Relaxed structures: InGa3Al2N6

One point defect at a time was put into InGa3Al2N6: N vacancy (site 4 of 6); Al vacancy (site 1 of 2); Ar interstitial. The perfect cell has 36 atoms. Its lattice was held, and the atoms relaxed.

A neutral N vacancy (site 4 of 6) in InGa3Al2N6 (P3m1), 36-atom cell, spin-polarized, relaxed in r2SCAN (VASP):
{"group": "P31m", "cell": {"a": 5.567, "c": 15.752}, "sites": [["Al", "1a", 0, 0, 0.0068], ["Al", "1a", 0, 0, 0.3273], ["Al", "2b", "1/3", "2/3", 0.0073], ["Al", "2b", "1/3", "2/3", 0.3276], ["Ga", "3c", 0, 0.6658, 0.8474], ["Ga", "3c", 0, 0.6676, 0.1673], ["Ga", "3c", 0, 0.6705, 0.4878], ["In", "1a", 0, 0, 0.6708], ["In", "2b", "1/3", "2/3", 0.6678], ["N", "1a", 0, 0, 0.1273], ["N", "1a", 0, 0, 0.8092], ["N", "2b", "1/3", "2/3", 0.1282], ["N", "2b", "1/3", "2/3", 0.4465], ["N", "2b", "1/3", "2/3", 0.8075], ["N", "3c", 0, 0.6661, 0.9731], ["N", "3c", 0, 0.6684, 0.293], ["N", "3c", 0, 0.6695, 0.6086]]}

A neutral N vacancy (site 4 of 6) in InGa3Al2N6 (P3m1), 36-atom cell, spin-polarized, relaxed in PBEsol (VASP):
{"group": "P31m", "cell": {"a": 5.562, "c": 15.737}, "sites": [["Al", "1a", 0, 0, 0.0064], ["Al", "1a", 0, 0, 0.3284], ["Al", "2b", "1/3", "2/3", 0.0072], ["Al", "2b", "1/3", "2/3", 0.3275], ["Ga", "3c", 0, 0.6656, 0.847], ["Ga", "3c", 0, 0.668, 0.1675], ["Ga", "3c", 0, 0.6702, 0.4879], ["In", "1a", 0, 0, 0.671], ["In", "2b", "1/3", "2/3", 0.6678], ["N", "1a", 0, 0, 0.1274], ["N", "1a", 0, 0, 0.809], ["N", "2b", "1/3", "2/3", 0.1286], ["N", "2b", "1/3", "2/3", 0.447], ["N", "2b", "1/3", "2/3", 0.8071], ["N", "3c", 0, 0.666, 0.9725], ["N", "3c", 0, 0.6685, 0.293], ["N", "3c", 0, 0.6697, 0.6086]]}

A neutral Ar interstitial in InGa3Al2N6 (P3m1), 36-atom cell, relaxed in r2SCAN (VASP):
37
Lattice="-4.8212 -2.7835 0 0 5.567 0 0 0 -15.7522" pbc="T T T"
N -3.346 -1.788 -15.576
N -4.686 0.996 -15.576
N -1.605 0.756 -15.537
N -1.605 2.773 -13.829
Ga -3.294 -1.82 -13.657
Ga -4.737 0.964 -13.657
Ga -1.605 0.876 -13.584
N -4.797 -2.77 -12.79
N -3.234 0.014 -12.79
Ar -1.605 3.525 -11.579
In -4.768 -2.696 -10.567
In -3.263 0.087 -10.567
N -1.605 0.797 -9.512
N -3.364 -1.683 -9.408
N -4.668 1.101 -9.408
In -1.605 2.813 -9.288
Ga -3.371 -1.748 -7.479
Ga -1.605 0.764 -7.532
Ga -4.66 1.036 -7.479
N -1.605 2.792 -7.053
N -3.199 0.022 -6.842
N -0.011 0.022 -6.842
Al -1.605 2.789 -5.142
Al -3.207 0.012 -4.968
Al -0.003 0.012 -4.968
N -1.605 0.976 -4.589
N -3.18 3.701 -4.597
N -0.03 3.701 -4.597
Ga -1.605 0.98 -2.641
Ga -3.167 3.683 -2.64
Ga -0.043 3.683 -2.64
N -3.21 -0.001 -2.2
N 0 5.566 -2.2
N -1.605 2.779 -1.963
Al -3.204 -0.007 -0.336
Al -0.006 5.56 -0.336
Al -1.605 2.762 -0.006

A neutral Ar interstitial in InGa3Al2N6 (P3m1), 36-atom cell, relaxed in PBEsol (VASP) (doubtful: a reported test of magnetic order or of stability may not show what is said of it):
37
Lattice="-4.8167 -2.7809 0 0 5.5619 0 0 0 -15.7374" pbc="T T T"
N -3.337 -1.795 -15.553
N -4.687 0.986 -15.553
N -1.604 0.756 -15.511
N -1.604 2.766 -13.797
Ga -3.293 -1.822 -13.635
Ga -1.604 0.872 -13.557
Ga -4.731 0.959 -13.635
N -3.233 0.011 -12.775
N -4.79 2.792 -12.775
Ar -1.604 3.587 -11.572
In -4.758 -2.687 -10.56
In -3.266 0.094 -10.56
N -1.604 0.792 -9.509
N -3.357 -1.676 -9.403
N -4.666 1.105 -9.403
In -1.604 2.807 -9.298
Ga -3.367 -1.747 -7.477
Ga -1.604 0.765 -7.53
Ga -4.657 1.034 -7.477
N -1.604 2.789 -7.059
N -3.196 0.023 -6.842
N -0.012 0.023 -6.842
Al -1.604 2.785 -5.143
Al -3.204 0.01 -4.961
Al -0.003 0.01 -4.961
N -1.604 0.974 -4.584
N -3.176 3.695 -4.593
N -0.031 3.695 -4.593
Ga -1.604 0.978 -2.64
Ga -3.162 3.676 -2.639
Ga -0.045 3.676 -2.639
N -3.207 -0.005 -2.205
N 0 5.557 -2.205
N -1.604 2.773 -1.961
Al -3.201 -0.011 -0.332
Al -0.006 5.551 -0.332
Al -1.604 2.754 0.001
